Relaxed structures: SnBiSbTe4

In SnBiSbTe4, one Sn atom in 6 was replaced by Fe, Ag or In. All runs used one cell of 42 atoms, in which the atoms and the lattice relaxed.

SnBiSbTe4 (C2/m), relaxed in r2SCAN+rVV10:
{"group": "C2/m", "cell": {"a": 7.583, "b": 4.38, "c": 28.175, "beta": 94.95}, "sites": [["Bi", "4i", 0.039, 0, 0.1136], ["Sb", "4i", 0.0371, 0.5, 0.6099], ["Sn", "4i", 0.2483, 0, 0.746], ["Te", "4i", 0.1035, 0.5, 0.8127], ["Te", "4i", 0.1066, 0, 0.3203], ["Te", "4i", 0.1854, 0, 0.5515], ["Te", "4i", 0.1862, 0.5, 0.0525]]}

SnBiSbTe4 (C2/m), relaxed in rVV10:
{"group": "C2/m", "cell": {"a": 7.758, "b": 4.477, "c": 28.143, "beta": 95.09}, "sites": [["Bi", "4i", 0.0375, 0, 0.1109], ["Sb", "4i", 0.0357, 0.5, 0.6073], ["Sn", "4i", 0.2486, 0, 0.7464], ["Te", "4i", 0.1045, 0.5, 0.8145], ["Te", "4i", 0.107, 0, 0.3215], ["Te", "4i", 0.1838, 0, 0.5479], ["Te", "4i", 0.1844, 0.5, 0.0489]]}

Ag substituting for Sn in SnBiSbTe4 (C2/m), 1 in 6, relaxed in r2SCAN+rVV10:
42
Lattice="6.5446 -3.7785 -0.0026 6.5421 3.7741 -0.0013 -2.1897 1.2642 27.7176" pbc="T T T"
Te 2.178 1.265 1.503
Te 6.547 1.254 1.516
Te 10.898 1.254 1.501
Bi -0.002 0.017 3.245
Bi 4.347 -0.008 3.243
Bi 8.738 -0.011 3.249
Te 6.537 -1.215 5.294
Te 4.406 2.49 5.295
Te 8.68 2.498 5.294
Sn 2.178 1.261 7.055
Ag 6.539 1.259 7.072
Sn 10.901 1.256 7.052
Te 4.409 0.023 8.83
Te 8.663 0.032 8.828
Te 6.544 3.721 8.83
Sb 2.189 -1.252 10.753
Sb 6.541 -1.271 10.752
Sb 4.345 2.525 10.755
Te 2.182 1.262 12.427
Te 6.532 1.263 12.424
Te 10.902 1.251 12.424
Te 0 0.006 15.162
Te 4.357 -0.004 15.161
Te 8.715 0.003 15.154
Sb 2.178 -1.256 16.814
Sb 6.539 -1.26 16.813
Sb 4.355 2.52 16.809
Te 2.177 1.263 18.793
Te 6.533 1.262 18.796
Te 10.899 1.256 18.791
Sn 8.72 0 20.649
Sn -0.005 0.003 20.653
Sn 4.357 0.001 20.652
Te 6.541 -1.251 22.524
Te 4.361 2.516 22.522
Te 8.714 2.512 22.524
Bi 4.358 -2.516 24.605
Bi 2.175 1.261 24.606
Bi 6.538 1.259 24.615
Te -0.005 0.01 26.336
Te 4.351 -0.002 26.334
Te 8.725 -0.003 26.336

Ag substituting for Sn in SnBiSbTe4 (C2/m), 1 in 6, relaxed in rVV10:
42
Lattice="6.6943 -3.8649 -0.0027 6.6913 3.8598 -0.0013 -2.24 1.2933 27.7716" pbc="T T T"
Te 2.231 1.293 1.403
Te 6.699 1.281 1.424
Te 11.149 1.28 1.401
Bi 0 0.021 3.172
Bi 4.444 -0.013 3.171
Bi 8.944 -0.015 3.175
Te 6.686 -1.231 5.244
Te 4.523 2.538 5.247
Te 8.868 2.548 5.244
Sn 2.229 1.289 7.041
Sn 11.151 1.284 7.039
Ag 6.69 1.286 7.06
Te 8.849 0.04 8.847
Te 4.517 0.026 8.852
Te 6.695 3.799 8.852
Sb 2.244 -1.278 10.817
Sb 6.69 -1.307 10.815
Sb 4.44 2.585 10.821
Te 2.232 1.293 12.512
Te 6.68 1.292 12.501
Te 11.149 1.279 12.51
Te -0.001 0.005 15.131
Te 4.457 -0.003 15.13
Te 8.913 0.003 15.122
Sb 2.226 -1.284 16.802
Sb 6.687 -1.287 16.801
Sb 4.454 2.577 16.799
Te 2.225 1.293 18.821
Te 6.681 1.291 18.823
Te 11.146 1.285 18.818
Sn -0.006 0.004 20.72
Sn 4.456 0.002 20.719
Sn 8.918 0 20.716
Te 6.69 -1.28 22.63
Te 4.459 2.574 22.628
Te 8.912 2.569 22.63
Bi 4.457 -2.572 24.734
Bi 2.224 1.29 24.736
Bi 6.686 1.288 24.744
Te -0.007 0.01 26.489
Te 4.45 0 26.488
Te 8.923 -0.003 26.489

In substituting for Sn in SnBiSbTe4 (C2/m), 1 in 6, relaxed in r2SCAN+rVV10:
42
Lattice="6.5627 -3.789 0.0062 6.5591 3.7828 0.0031 -2.1682 1.2518 27.9375" pbc="T T T"
Te 4.383 -2.521 1.469
Te 2.186 1.252 1.466
Te 6.563 1.257 1.463
Bi -0.002 0.008 3.2
Bi 4.366 -0.004 3.203
Bi 8.754 -0.008 3.187
Te 6.564 -1.248 5.251
Te 4.382 2.516 5.258
Te 8.733 2.509 5.251
Sn 4.385 -2.528 7.105
Sn 2.193 1.253 7.101
In 6.566 1.256 7.119
Te 4.386 -0.004 8.961
Te 8.757 -0.009 8.954
Te 6.566 3.773 8.961
Sb 2.214 -1.275 10.888
Sb 6.585 -1.282 10.891
Sb 4.386 2.514 10.914
Te 4.389 -2.522 12.554
Te 2.19 1.247 12.551
Te 6.566 1.255 12.576
Te 4.39 -0.008 15.362
Te 8.768 -0.016 15.364
Te 6.572 3.772 15.362
Sb 2.203 -1.269 17.007
Sb 6.575 -1.275 17.01
Sb 4.385 2.515 17.007
Te 4.388 -2.531 18.978
Te 2.198 1.252 18.974
Te 6.575 1.251 18.979
Sn 4.389 -0.008 20.838
Sn 8.758 -0.01 20.841
Sn 6.571 3.773 20.838
Te 2.203 -1.268 22.709
Te 6.573 -1.276 22.712
Te 4.382 2.516 22.709
Bi 4.387 -2.532 24.787
Bi 2.198 1.254 24.784
Bi 6.573 1.252 24.78
Te 4.387 -0.005 26.504
Te 8.752 -0.007 26.508
Te 6.568 3.773 26.504

In substituting for Sn in SnBiSbTe4 (C2/m), 1 in 6, relaxed in rVV10:
42
Lattice="6.7165 -3.8778 0.0042 6.7104 3.8672 0.0021 -2.2254 1.2848 27.9596" pbc="T T T"
Te 4.486 -2.581 1.365
Te 2.237 1.28 1.363
Te 6.714 1.284 1.361
Bi -0.004 0.01 3.121
Bi 4.465 -0.006 3.123
Bi 8.961 -0.013 3.107
Te 6.716 -1.293 5.187
Te 4.469 2.581 5.192
Te 8.947 2.572 5.187
Sn 4.487 -2.584 7.09
Sn 2.24 1.28 7.088
In 6.716 1.283 7.109
Te 0.004 0.008 9
Te 4.471 -0.012 9.002
Te 8.972 -0.019 8.999
Sb 2.264 -1.301 10.964
Sb 6.734 -1.314 10.966
Sb 4.475 2.577 10.984
Te 4.486 -2.579 12.648
Te 2.236 1.279 12.646
Te 6.717 1.283 12.664
Te 4.488 -0.007 15.296
Te 8.967 -0.016 15.295
Te 6.72 3.858 15.296
Sb 2.25 -1.296 16.961
Sb 6.723 -1.304 16.963
Sb 4.481 2.574 16.961
Te 4.486 -2.588 18.969
Te 2.243 1.283 18.967
Te 6.723 1.28 18.973
Sn 4.487 -0.007 20.869
Sn 8.958 -0.011 20.872
Sn 6.719 3.859 20.869
Te 2.251 -1.296 22.778
Te 6.723 -1.305 22.78
Te 4.48 2.574 22.777
Bi 4.486 -2.589 24.879
Bi 2.245 1.284 24.877
Bi 6.722 1.28 24.873
Te 4.484 -0.003 26.618
Te 8.953 -0.008 26.624
Te 6.715 3.86 26.618
